Computed properties of Hg2Cd5S7 (I-4m2)

This crystal was built from Hg2Zn5Te7 (I-4m2; itself made from ZnTe by substitution) by replacing Te by S, then replacing Zn by Cd.

Method
Our DFT code relaxed the cell in PBEsol, with our DFT code's soft PAW datasets, plane waves to 420 eV, Gaussian smearing of 0.02 eV. That geometry also served for the hybrid DD-r2SCANH+SOC (our DFT code). A copy was also relaxed with the hybrid HSE06 (our DFT code).

Computing times, on virtual CPUs of a shared AMD EPYC server
Method | k-points | One run
PBEsol (our DFT code) | 6×6×6 | 95 s on 1 CPU
r2SCAN (our DFT code) | 6×6×6 | 80 s on 1 CPU
HLE17 (VASP) | 6×6×6 | not given
DD-r2SCANH+SOC (our DFT code) | 4×4×4 | 3.8 min on 16 CPUs
HSE06 (our DFT code) | 4×4×4 | 62 s on 6 CPUs
One run is the wall time to compute the 14-atom cell from scratch, at fixed geometry with those k-points, plus any analysis of its bands, orbitals and charges, which differs between methods. One run of DD-r2SCANH+SOC (our DFT code) leaves out the run for its permittivity. Semilocal runs correct the energies, forces and stresses of HSE06 (our DFT code) for a coarse k-mesh, and a single run's time leaves them out.

The formation energy's elemental references include the S8 molecule. DD-r2SCANH is a dielectric-dependent global hybrid on r2SCAN, whose share of exact exchange is 1/ε∞. By the cell's electronic permittivity in r2SCAN, 1/ε∞ is 15.5%. The HSE06 k-mesh is coarse, which can put its gap about 0.05 eV off.

Properties
Property | Method and value
Band gap (eV) | PBEsol gives 0.42, HSE06 gives 1.40, DD-r2SCANH+SOC gives 1.73
Formation energy (eV/atom) | PBEsol gives −0.516, HSE06 gives −0.633
Volume per atom (Å³) | PBEsol gives 24.89, HSE06 gives 25.62
Bulk modulus (GPa) | PBEsol gives 61, HSE06 gives 59
Harmonic-mean electron mass (m_e) | PBEsol gives 0.066, HSE06 gives 0.143

In PBEsol the gap is direct; the valence edge is mainly S p; the conduction edge is mainly Cd s, S s and Hg s.

Stability
At 0 K, PBEsol finds no imaginary vibration at the zone centre, though r2SCAN in our DFT code finds a vibration that is very soft or unstable.

Structure
{"space_group": "I-4m2 (No. 119)", "abc_angstrom": [4.133, 4.133, 40.804], "angles": [90, 90, 90], "sites": [["Cd", "4e", 0, 0, 0.142], ["Cd", "4e", 0, 0, 0.429], ["Cd", "2a", 0, 0, 0], ["S", "4f", 0, 0.5, 0.1774], ["S", "4f", 0.5, 0, 0.1065], ["S", "4f", 0, 0.5, 0.0355], ["S", "2d", 0.5, 0, 0.25], ["Hg", "4e", 0, 0, 0.2863]]}